Relaxed structures: Sr3Mg2Al4

Films of Sr3Mg2Al4 with (010) faces were cut to different thicknesses. Each has the bulk's composition, and bare surfaces. Indices refer to the conventional cell of the ordered crystal (C2/m). The in-plane lattice was held at the bulk's, and all atoms relaxed.

The (010) surface of Sr3Mg2Al4 (C2/m), 4.8 Å film, relaxed in PBEsol:
18
Lattice="9.3568 -0.01 0 -4.0693 10.9844 0 0 0 15.408" pbc="T T F"
Sr 6.045 3.753 5.927
Sr -0.758 7.221 5.927
Sr 0 0 6.335
Mg 2.541 3.122 6.681
Mg 2.746 7.853 6.681
Al -0.241 3.656 7.02
Al 5.528 7.319 7.02
Al 3.36 0.164 7.37
Al 1.928 10.811 7.37
Al 3.962 5.318 8.038
Al 1.325 5.656 8.038
Al 7.563 1.826 8.388
Al -2.275 9.148 8.388
Mg 4.781 2.36 8.727
Mg 0.506 8.614 8.727
Sr -2.035 5.492 9.073
Sr 1.277 1.729 9.481
Sr 4.01 9.245 9.481

The (010) surface of Sr3Mg2Al4 (C2/m), 7.2 Å film, relaxed in PBEsol:
27
Lattice="9.3568 -0.01 0 -4.0693 10.9844 0 0 0 17.816" pbc="T T F"
Sr -2.035 5.492 5.579
Mg 2.508 2.993 5.656
Mg 2.78 7.982 5.656
Al 4.032 5.318 6.473
Al 1.256 5.656 6.473
Al -0.1 3.274 6.658
Al 5.387 7.7 6.658
Sr 5.79 1.995 6.801
Sr -0.502 8.979 6.801
Sr 0 0 8.908
Al 3.501 0.488 8.908
Al 7.931 3.15 8.908
Sr 2.334 3.507 8.908
Mg 5.693 5.096 8.908
Mg -0.405 5.878 8.908
Sr 2.954 7.467 8.908
Al -2.644 7.825 8.908
Al 1.787 10.486 8.908
Sr 5.79 1.995 11.015
Sr -0.502 8.979 11.015
Al -0.1 3.274 11.158
Al 5.387 7.7 11.158
Al 4.032 5.318 11.343
Al 1.256 5.656 11.343
Mg 2.508 2.993 12.16
Sr -2.035 5.492 12.237
Mg 2.78 7.982 12.16

The (010) surface of Sr3Mg2Al4 (C2/m), 9.6 Å film, relaxed in PBEsol:
36
Lattice="9.3568 -0.01 0 -4.0693 10.9844 0 0 0 20.224" pbc="T T F"
Mg 2.916 2.881 6.416
Mg 2.371 8.093 6.416
Sr 6.318 1.439 6.481
Al 1.334 5.375 6.495
Sr -2.035 5.492 6.519
Al 3.954 5.6 6.495
Sr -1.031 9.535 6.481
Al 0.019 2.998 6.709
Al 5.268 7.976 6.709
Al 3.523 1.074 8.543
Al 1.764 9.9 8.543
Mg 4.982 3.922 8.678
Mg 0.305 7.053 8.678
Sr 0 0 8.794
Al 7.871 3.131 8.911
Al -2.583 7.843 8.911
Sr 1.599 3.916 9.471
Sr 3.688 7.059 9.471
Sr 5.723 1.567 10.753
Sr -0.435 9.408 10.753
Al -0.549 2.351 11.313
Al 5.836 8.623 11.313
Sr -2.035 5.492 11.43
Mg 2.34 1.56 11.546
Mg 2.948 9.414 11.546
Al 3.799 4.408 11.681
Al 1.489 6.566 11.681
Al 7.303 2.484 13.515
Al -2.016 8.491 13.515
Sr 0 0 13.705
Al 5.988 0.107 13.729
Sr 1.004 4.043 13.743
Sr 4.284 6.931 13.743
Al -0.701 10.867 13.729
Mg 4.406 2.601 13.808
Mg 0.882 8.373 13.808
